Relaxed structures: ZrSi2N4

The amount of O in ZrSi2N4 was varied, by putting it in place of one N atom (site 3 of 8) in cells of 28 and 14 atoms. In each cell the atoms and the lattice relaxed.

O substituting for N (site 3 of 8) in ZrSi2N4 (Pm), 6.25% O, spin-polarized, relaxed in PBE:
28
Lattice="0 -6.1238 0 7.7728 0 0.0174 -3.1626 3.0619 7.1793" pbc="T T T"
N 5.664 -3.062 0.336
N 5.741 0 0.4
Si 5.566 -4.575 1.226
Si 5.566 -1.549 1.226
Si 2.447 -4.599 1.636
Si 2.447 -1.524 1.636
N 4.1 -4.592 2.131
N 1.591 -3.062 2.105
N 4.1 -1.532 2.131
N 1.546 0 2.144
N -0.909 -4.554 2.507
N -0.909 -1.57 2.507
Si -0.068 0 2.939
Si 0.045 -3.062 2.985
Zr 4.874 -1.46 4.091
Zr 4.874 1.46 4.091
N 2.927 -1.443 4.612
N 2.927 1.443 4.612
N 0.333 -3.062 4.721
N -0.059 0 4.677
N 5.473 -3.062 5.202
Zr 2.277 -3.062 5.506
Zr 1.923 0 5.466
O 5.208 0 5.662
Si -0.823 -3.062 6.034
Si -0.992 0 6.144
N -0.664 -1.536 7.014
N -0.664 1.536 7.014

O substituting for N (site 3 of 8) in ZrSi2N4 (Pm), 12.5% O, spin-polarized, relaxed in PBE:
14
Lattice="0 -3.0305 0 -7.8672 0 -0.09 3.1339 0 -7.1911" pbc="T T T"
N 1.099 0 -6.831
Si 0.941 -1.515 -5.976
Si -2.226 -1.515 -5.645
N -3.126 0 -5.171
N -0.572 -1.515 -5.129
N -5.65 -1.515 -4.739
Si -4.708 0 -4.309
Zr 0.084 -1.515 -3.144
N -1.776 -1.515 -2.58
N -4.529 0 -2.588
O -7.069 0 -1.806
Zr -2.64 0 -1.673
Si -5.555 0 -1.2
N -5.273 -1.515 -0.267
